Relaxed structures: Hf2ZrTi2N5

One point defect at a time was put into Hf2ZrTi2N5: N vacancy (next to 3 Hf, 2 Ti and 1 Zr); N vacancy (next to 2 Hf, 2 Ti and 2 Zr); Hf-on-Ti antisite. The perfect cell has 30 atoms. Its lattice was held, and the atoms relaxed.

Hf2ZrTi2N5 (C2/m), relaxed in PBEsol:
{"group": "C2/m", "cell": {"a": 9.836, "b": 4.421, "c": 6.96, "beta": 134.8}, "sites": [["Hf", "4i", 0.0975, 0.5, 0.7976], ["N", "2b", 0, 0.5, 0], ["N", "4i", 0.0999, 0, 0.7923], ["N", "4i", 0.198, 0.5, 0.5927], ["Ti", "4i", 0.1943, 0, 0.591], ["Zr", "2a", 0, 0, 0]]}

A neutral N vacancy (next to 3 Hf, 2 Ti and 1 Zr) in Hf2ZrTi2N5 (C2/m), 30-atom cell, relaxed in r2SCAN:
29
Lattice="-4.9651 0 4.9423 4.9834 0 4.9604 0.0091 6.671 4.9514" pbc="T T T"
Zr -0.005 0 0.006
N -1.056 0 2.015
N 1.028 2.225 2.941
Hf 1.012 0 2.976
Ti -1.933 0 4.016
N 2.954 0 3.967
N -2.013 2.216 3.956
N 0.019 0 4.963
Zr 0 2.225 4.97
N 0.019 4.443 4.967
N -2.945 0 5.92
Ti 2.059 0 5.85
Ti -2.907 2.243 5.927
N 2.027 2.216 5.932
Ti 2.068 4.428 5.936
Hf -1.04 0 6.913
Hf 3.959 2.215 6.919
Hf -1.015 4.456 6.91
N -1.032 2.233 6.975
Hf 1.013 2.267 7.936
Hf -3.962 4.404 7.927
N 1.037 4.446 7.892
Ti -2.002 2.24 8.92
Ti 2.972 4.431 8.929
N -2.004 4.455 8.907
N 0.028 2.228 9.918
Zr 0.009 4.446 9.921
N 2.036 4.455 10.883
N -1.023 4.438 11.926

A neutral N vacancy (next to 3 Hf, 2 Ti and 1 Zr) in Hf2ZrTi2N5 (C2/m), 30-atom cell, relaxed in PBEsol:
29
Lattice="-4.9317 0 4.9111 4.9459 0 4.9253 0.0071 6.6312 4.9182" pbc="T T T"
Zr -0.012 0 0.025
N -1.065 0 2.001
N 1.033 2.215 2.921
Hf 1.001 0 2.954
N 2.938 0 3.944
N -2.004 2.199 3.94
Ti -1.895 0 3.99
N 0.022 0 4.936
Zr -0.001 2.213 4.936
N 0.017 4.421 4.93
Ti 2.039 0 5.8
N -2.926 0 5.866
Ti -2.901 2.228 5.879
N 2.009 2.201 5.884
Ti 2.038 4.403 5.886
Hf -1.041 0 6.866
N -1.036 2.216 6.929
Hf 3.929 2.204 6.88
Hf -1.01 4.427 6.873
N 1.04 4.417 7.839
Hf 1.003 2.258 7.877
Hf -3.936 4.373 7.87
Ti -1.981 2.226 8.867
N -1.997 4.433 8.858
Ti 2.958 4.405 8.874
N 0.025 2.21 9.848
Zr 0.006 4.418 9.855
N 2.016 4.43 10.803
N -1.029 4.416 11.847

A neutral N vacancy (next to 2 Hf, 2 Ti and 2 Zr) in Hf2ZrTi2N5 (C2/m), 30-atom cell, relaxed in r2SCAN:
{"group": "C2/m", "cell": {"a": 9.903, "b": 13.342, "c": 7.006, "beta": 134.76}, "sites": [["Hf", "4i", 0.0996, 0.5, 0.7932], ["Hf", "8j", 0.0979, 0.1667, 0.7965], ["N", "4g", 0, 0.1674, 0], ["N", "4i", 0.1014, 0, 0.7936], ["N", "4i", 0.198, 0.5, 0.5943], ["N", "8j", 0.1022, 0.333, 0.7947], ["N", "8j", 0.1965, 0.1667, 0.5908], ["Ti", "4i", 0.1884, 0, 0.5823], ["Ti", "8j", 0.192, 0.3331, 0.588], ["Zr", "2a", 0, 0, 0], ["Zr", "4g", 0, 0.3327, 0]]}

A neutral N vacancy (next to 2 Hf, 2 Ti and 2 Zr) in Hf2ZrTi2N5 (C2/m), 30-atom cell, relaxed in PBEsol:
{"group": "C2/m", "cell": {"a": 9.836, "b": 13.262, "c": 6.96, "beta": 134.8}, "sites": [["Hf", "4i", 0.1011, 0.5, 0.7933], ["Hf", "8j", 0.0989, 0.1669, 0.7969], ["N", "4g", 0, 0.1675, 0], ["N", "4i", 0.1018, 0, 0.7928], ["N", "4i", 0.1981, 0.5, 0.5926], ["N", "8j", 0.1006, 0.3333, 0.7926], ["N", "8j", 0.198, 0.1662, 0.5912], ["Ti", "4i", 0.186, 0, 0.5787], ["Ti", "8j", 0.1931, 0.3327, 0.5889], ["Zr", "2a", 0, 0, 0], ["Zr", "4g", 0, 0.3316, 0]]}

A neutral Hf-on-Ti antisite in Hf2ZrTi2N5 (C2/m), 30-atom cell, relaxed in r2SCAN:
30
Lattice="-4.9651 0 4.9423 4.9834 0 4.9604 0.0091 6.671 4.9514" pbc="T T T"
N -1.007 0 2.007
N 1.026 2.217 2.933
Hf 1.043 0 2.986
Hf -2.015 0 3.96
N 2.958 0 3.967
N -2.017 2.234 3.962
N 0.011 4.456 4.949
N 0.01 0 4.962
Zr 4.94 0 4.967
Zr 0.027 2.243 4.956
N -2.953 0 5.949
Ti 2.037 0 5.909
N 2.038 2.211 5.939
Ti -2.927 2.27 5.973
Ti 2.047 4.401 5.982
Hf -0.988 0 6.947
Hf 3.985 2.242 6.904
Hf -0.989 4.429 6.895
N -1.009 2.219 6.969
N 1.027 0 7.88
Hf 1.006 2.246 7.938
Hf -3.968 4.425 7.929
N 1.035 4.454 7.884
Ti -2.026 2.251 8.888
N -2.008 4.437 8.914
Ti 2.949 4.42 8.897
N 0.02 2.215 9.9
Zr 0.037 4.428 9.907
N 2.047 4.46 10.891
N -1 4.452 11.921

A neutral Hf-on-Ti antisite in Hf2ZrTi2N5 (C2/m), 30-atom cell, relaxed in PBEsol:
30
Lattice="-4.9317 0 4.9111 4.9459 0 4.9253 0.0071 6.6312 4.9182" pbc="T T T"
N -1.009 0 1.98
N 1.033 2.206 2.916
Hf 1.026 0 2.962
Hf -1.994 0 3.938
N -2.005 2.233 3.946
N 2.933 0 3.952
N 0.021 0 4.936
Zr 4.915 0 4.928
Zr 0.022 2.227 4.922
N 0.008 4.427 4.915
N -2.94 0 5.909
Ti 2.012 0 5.872
Ti -2.916 2.25 5.922
N 2.023 2.201 5.889
Ti 2.023 4.381 5.929
Hf -0.988 0 6.902
N -1.019 2.207 6.922
Hf 3.957 2.226 6.866
Hf -0.982 4.405 6.859
N 1.02 0 7.821
N 1.04 4.425 7.834
Hf 0.997 2.228 7.875
Hf -3.942 4.404 7.868
Ti -2.007 2.231 8.84
Ti 2.931 4.4 8.847
N -1.998 4.398 8.864
N 0.015 2.204 9.833
Zr 0.029 4.404 9.84
N 2.03 4.43 10.807
N -1.012 4.424 11.84
